Crystal record: Au3In5Sb (Imm2)

The starting structure is that of AuIn2 (Fm-3m), with 1/6 of the In replaced by Sb in one ordered arrangement.

The geometry is from r2SCAN (VASP, 450 eV cutoff) under symmetry constraints. Values from PBEsol (VASP) and the machine-learned potential PET-OMAD-S follow a separate relaxation.

Computing times, on virtual CPUs of a shared Intel Xeon server
Method | k-points | One run
r2SCAN (VASP) | 7×7×7 | not given
r2SCAN (GPAW) | 7×7×7 | 9.1 min on 8 CPUs
PBEsol (VASP) | 7×7×7 | not given
PET-OMAD-S | n/a | under 1 s on 1 CPU
One run is the wall time to compute the 9-atom cell from scratch, at fixed geometry with those k-points, plus any analysis of its bands, orbitals and charges, which differs between methods.

The density of states is a broadened average over interpolated bands, and can be 20% or more from the value at the Fermi level itself.

Formation energy (eV/atom): r2SCAN gives −0.248, PBEsol gives −0.208, PET-OMAD-S gives −0.202
Volume per atom (Å³): r2SCAN gives 24.18, PBEsol gives 23.70, PET-OMAD-S gives 23.67
Bulk modulus (GPa): PBEsol gives 74, PET-OMAD-S gives 70
Density of states at E_F (states/eV per atom): r2SCAN gives 0.30, PBEsol gives 0.32
Shear modulus (GPa): PBEsol gives 20, PET-OMAD-S gives 11
Debye temperature from elasticity (K): PBEsol gives 166, PET-OMAD-S gives 125
Highest phonon at Γ (cm⁻¹): PBEsol gives 145, PET-OMAD-S gives 143

It has no band gap in r2SCAN.

At 0 K, PBEsol finds no imaginary vibration at the zone centre.

data_Au3In5Sb
_symmetry_space_group_name_H-M 'Imm2'
_symmetry_Int_Tables_number 44
_cell_length_a 4.665
_cell_length_b 14.039
_cell_length_c 6.646
_cell_angle_alpha 90
_cell_angle_beta 90
_cell_angle_gamma 90
loop_
_atom_site_label
_atom_site_fract_x
_atom_site_fract_y
_atom_site_fract_z
In1 0 0.3285 0.2509
In2 0 0.3345 0.7501
In3 0 0 0.2493
Sb1 0 0 0.7498
Au1 0 0.1671 0.9999
Au2 0.5 0 0.4991